Hexagonal TbYZn4 from first principles

This crystal was derived from TbYGa4 (P6/mmm; itself made from TbGa2 by substitution) by replacing Ga by Zn.

How was it computed?
PBEsol: plane-wave DFT (VASP), gave the structure
PET-OMat-S: machine-learned potential, relaxed for itself
r2SCAN: meta-GGA DFT (our DFT code), relaxed for itself

Computing times, on virtual CPUs of a shared Intel Xeon (Granite Rapids) server
Method | k-points | One run
PBEsol (VASP) | 10×10×5 | not given
r2SCAN (our DFT code) | 10×10×5 | 2.2 min on 2 CPUs
PET-OMat-S | n/a | under 1 s on 1 CPU
One run is the wall time to compute the 6-atom cell from scratch, at fixed geometry with those k-points, plus any analysis of its bands, orbitals and charges, which differs between methods.

The cell's proportions changed by 23% as it relaxed. The density of states is a broadened average over interpolated bands, and can be 20% or more from the value at the Fermi level itself. PBEsol: Without U the 4f levels lie too near the Fermi level. r2SCAN: Without U the 4f levels lie too near the Fermi level. The spins were started parallel, and another order may lie lower.

Where are the atoms?
data_TbYZn4
_symmetry_space_group_name_H-M 'P6/mmm'
_symmetry_Int_Tables_number 191
_cell_length_a 4.414
_cell_length_b 4.414
_cell_length_c 6.868
_cell_angle_alpha 90
_cell_angle_beta 90
_cell_angle_gamma 120
loop_
_atom_site_label
_atom_site_fract_x
_atom_site_fract_y
_atom_site_fract_z
Zn1 0.3333 0.6667 0.2511
Y1 0 0 0
Tb1 0 0 0.5

What does the calculation predict?
Property | PBEsol | PET-OMat-S | r2SCAN
Formation energy (eV/atom) | n/a | −0.403 | −0.392
Spin moment per atom (μB) | 1.03 | n/a | 1.09
Volume per atom (Å³) | 19.32 | 20.50 | 19.85
Bulk modulus (GPa) | n/a | 64 | n/a
Density of states at E_F (states/eV per atom) | 1.80 | n/a | 1.53

It has no band gap in PBEsol, and the states at the Fermi level are mainly Tb f. PBE+U in our DFT code has no result, as its electronic state failed the program's own checks.

What is known of its stability?
At 0 K, PET-OMat-S finds it unstable, with imaginary vibration in a supercell of 24 atoms (down to 27i cm⁻¹).